SrGd2Sc2O7 (I4/mmm)

The starting structure is Materials Project mp-1101990.

VASP relaxed the atoms and the lattice in PBE+U, with PBE PAW potentials (O, Sc_sv, Sr_sv, Gd), a 520 eV cutoff, Gaussian smearing of 0.05 eV, U = 6 eV on Gd f and 6×6×6 k-points along the computed cell's own vectors. The spins are collinear and spin–orbit coupling is left out, so no moment has an orbital part. An atom's moment is the part within a sphere round it, so the atoms' moments needn't add up to the cell's. In a test, a search of spin orders like the one below ended with antiparallel spins for three in four known antiferromagnets, and with parallel ones for seven in eight ferromagnets.

Computing times, on virtual CPUs of a shared Intel Xeon server
Method | k-points | Work | Runs | Total CPU time
PBE+U (VASP) | 6×6×6 | 1 cell of 12 atoms, relaxed | 6 | 9.7 h
A total includes any relaxation, mostly from another method's geometry, and further runs for band edges, spin states, other properties or references, whose cells and meshes can differ.

A machine-learned potential finds that the relaxed structure, once disturbed, distorts and gains about 80 meV per atom or more. The PBE+U formation energy is against the pure elements, each relaxed by the same method. It includes the fitted corrections of Wang et al. (2021) that the Materials Project uses: −0.687 eV for each O. In a test on known compounds, such values lay typically 0.05 eV per atom from measured enthalpies, and over 0.18 in one case of ten. It doesn't show whether the crystal is stable against other compounds.

The crystal is tetragonal, I4/mmm (No. 139), with a = 4.052 Å, c = 20.357 Å. These and the sites are of the conventional cell, and the computed one has 12 atoms.

Element | Site | Position | Spin moment in PBE+U (μB)
O | 2a | 0, 0, 0 | 0.00
O | 4e | 0, 0, 0.2108 | −0.03
O | 8g | 0, 1/2, 0.1125 | −0.01
Sc | 4e | 0, 0, 0.1018 | 0.00
Sr | 2b | 0, 0, 1/2 | 0.00
Gd | 4e | 0, 0, 0.3169 | 6.85

Net spin moment of the 12-atom cell: PBE+U gives 14.00 μB
Formation energy: PBE+U gives −3.696 eV/atom
Volume: PBE+U gives 13.93 Å³ per atom

In PBE+U the state given has parallel spins, and a gap at the computed k-points. Its spins started with sizes of 7 μB on Gd. The crystal was first relaxed from a start with parallel spins, and two other patterns of signs were then tried at that geometry. The first state is the one given. The nearest other had antiparallel spins that cancel, and lay within 1 meV per atom of Gd of it, above or below. So small a difference leaves the true order open. The relaxation kept the symmetry of the atoms and their starting spins. Any distortions of under 0.02 Å were then averaged out.